Relaxed structures: RhPdCuIn

The amount of Zn in RhPdCuIn was varied, by putting it in place of one In atom in cells of 32 and 16 atoms. In each cell the atoms and the lattice relaxed.

RhPdCuIn (F-43m), relaxed in LDA (GPAW):
{"group": "F-43m", "cell": {"a": 6.111}, "sites": [["Cu", "4c", 0.25, 0.25, 0.25], ["In", "4d", 0.25, 0.25, 0.75], ["Pd", "4b", 0, 0, 0.5], ["Rh", "4a", 0, 0, 0]]}

RhPdCuIn (F-43m), relaxed in r2SCAN+SOC (our DFT code):
{"group": "F-43m", "cell": {"a": 6.199}, "sites": [["Cu", "4c", 0.25, 0.25, 0.25], ["In", "4d", 0.25, 0.25, 0.75], ["Pd", "4b", 0, 0, 0.5], ["Rh", "4a", 0, 0, 0]]}

RhPdCuIn (F-43m), relaxed in HSE03 (our DFT code):
{"group": "F-43m", "cell": {"a": 6.214}, "sites": [["Cu", "4c", 0.25, 0.25, 0.25], ["In", "4d", 0.25, 0.25, 0.75], ["Pd", "4b", 0, 0, 0.5], ["Rh", "4a", 0, 0, 0]]}

Zn substituting for In in RhPdCuIn (F-43m), 12.5% Zn, relaxed in r2SCAN (our DFT code):
{"group": "F-43m", "cell": {"a": 12.341}, "sites": [["Cu", "4c", 0.25, 0.25, 0.25], ["Cu", "4d", 0.25, 0.25, 0.75], ["Cu", "24f", 0, 0, 0.2493], ["In", "4b", 0, 0, 0.5], ["In", "24g", 0.0002, 0.25, 0.75], ["Pd", "16e", 0.1214, 0.1214, 0.8786], ["Pd", "16e", 0.1252, 0.1252, 0.3748], ["Rh", "16e", 0.1219, 0.1219, 0.1219], ["Rh", "16e", 0.1251, 0.1251, 0.6251], ["Zn", "4a", 0, 0, 0]]}

Zn substituting for In in RhPdCuIn (F-43m), 12.5% Zn, relaxed in PBEsol (our DFT code):
{"group": "F-43m", "cell": {"a": 12.277}, "sites": [["Cu", "4c", 0.25, 0.25, 0.25], ["Cu", "4d", 0.25, 0.25, 0.75], ["Cu", "24f", 0, 0, 0.2494], ["In", "4b", 0, 0, 0.5], ["In", "24g", 0.0002, 0.25, 0.75], ["Pd", "16e", 0.1214, 0.1214, 0.8786], ["Pd", "16e", 0.1252, 0.1252, 0.3748], ["Rh", "16e", 0.1219, 0.1219, 0.1219], ["Rh", "16e", 0.125, 0.125, 0.625], ["Zn", "4a", 0, 0, 0]]}

Zn substituting for In in RhPdCuIn (F-43m), 12.5% Zn, relaxed in r2SCAN+SOC (our DFT code):
{"group": "F-43m", "cell": {"a": 12.341}, "sites": [["Cu", "4c", 0.25, 0.25, 0.25], ["Cu", "4d", 0.25, 0.25, 0.75], ["Cu", "24f", 0, 0, 0.2493], ["In", "4b", 0, 0, 0.5], ["In", "24g", 0.0002, 0.25, 0.75], ["Pd", "16e", 0.1214, 0.1214, 0.8786], ["Pd", "16e", 0.1252, 0.1252, 0.3748], ["Rh", "16e", 0.1219, 0.1219, 0.1219], ["Rh", "16e", 0.1251, 0.1251, 0.6251], ["Zn", "4a", 0, 0, 0]]}

Zn substituting for In in RhPdCuIn (F-43m), 12.5% Zn, relaxed in HSE06 (our DFT code):
{"group": "F-43m", "cell": {"a": 12.364}, "sites": [["Cu", "4c", 0.25, 0.25, 0.25], ["Cu", "4d", 0.25, 0.25, 0.75], ["Cu", "24f", 0, 0, 0.2493], ["In", "4b", 0, 0, 0.5], ["In", "24g", 0.0002, 0.25, 0.75], ["Pd", "16e", 0.1219, 0.1219, 0.8781], ["Pd", "16e", 0.1251, 0.1251, 0.3749], ["Rh", "16e", 0.1225, 0.1225, 0.1225], ["Rh", "16e", 0.125, 0.125, 0.625], ["Zn", "4a", 0, 0, 0]]}

Zn substituting for In in RhPdCuIn (F-43m), 25% Zn, relaxed in r2SCAN (our DFT code):
{"group": "P-43m", "cell": {"a": 6.142}, "sites": [["Cu", "1a", 0, 0, 0], ["Cu", "3c", 0, 0.5, 0.5], ["In", "3d", 0, 0, 0.5], ["Pd", "4e", 0.2568, 0.2568, 0.2568], ["Rh", "4e", 0.2559, 0.2559, 0.7441], ["Zn", "1b", 0.5, 0.5, 0.5]]}

Zn substituting for In in RhPdCuIn (F-43m), 25% Zn, relaxed in PBEsol (our DFT code):
{"group": "P-43m", "cell": {"a": 6.11}, "sites": [["Cu", "1a", 0, 0, 0], ["Cu", "3c", 0, 0.5, 0.5], ["In", "3d", 0, 0, 0.5], ["Pd", "4e", 0.2568, 0.2568, 0.2568], ["Rh", "4e", 0.2561, 0.2561, 0.7439], ["Zn", "1b", 0.5, 0.5, 0.5]]}

Zn substituting for In in RhPdCuIn (F-43m), 25% Zn, relaxed in LDA (GPAW):
{"group": "P-43m", "cell": {"a": 6.056}, "sites": [["Cu", "1a", 0, 0, 0], ["Cu", "3c", 0, 0.5, 0.5], ["In", "3d", 0, 0, 0.5], ["Pd", "4e", 0.2569, 0.2569, 0.2569], ["Rh", "4e", 0.2563, 0.2563, 0.7437], ["Zn", "1b", 0.5, 0.5, 0.5]]}

Zn substituting for In in RhPdCuIn (F-43m), 25% Zn, relaxed in r2SCAN+SOC (our DFT code):
{"group": "P-43m", "cell": {"a": 6.142}, "sites": [["Cu", "1a", 0, 0, 0], ["Cu", "3c", 0, 0.5, 0.5], ["In", "3d", 0, 0, 0.5], ["Pd", "4e", 0.2568, 0.2568, 0.2568], ["Rh", "4e", 0.2559, 0.2559, 0.7441], ["Zn", "1b", 0.5, 0.5, 0.5]]}

Zn substituting for In in RhPdCuIn (F-43m), 25% Zn, relaxed in HSE06 (our DFT code):
{"group": "P-43m", "cell": {"a": 6.155}, "sites": [["Cu", "1a", 0, 0, 0], ["Cu", "3c", 0, 0.5, 0.5], ["In", "3d", 0, 0, 0.5], ["Pd", "4e", 0.2561, 0.2561, 0.2561], ["Rh", "4e", 0.2549, 0.2549, 0.7451], ["Zn", "1b", 0.5, 0.5, 0.5]]}

Zn substituting for In in RhPdCuIn (F-43m), 25% Zn, relaxed in HSE03 (our DFT code):
{"group": "P-43m", "cell": {"a": 6.16}, "sites": [["Cu", "1a", 0, 0, 0], ["Cu", "3c", 0, 0.5, 0.5], ["In", "3d", 0, 0, 0.5], ["Pd", "4e", 0.2562, 0.2562, 0.2562], ["Rh", "4e", 0.255, 0.255, 0.745], ["Zn", "1b", 0.5, 0.5, 0.5]]}
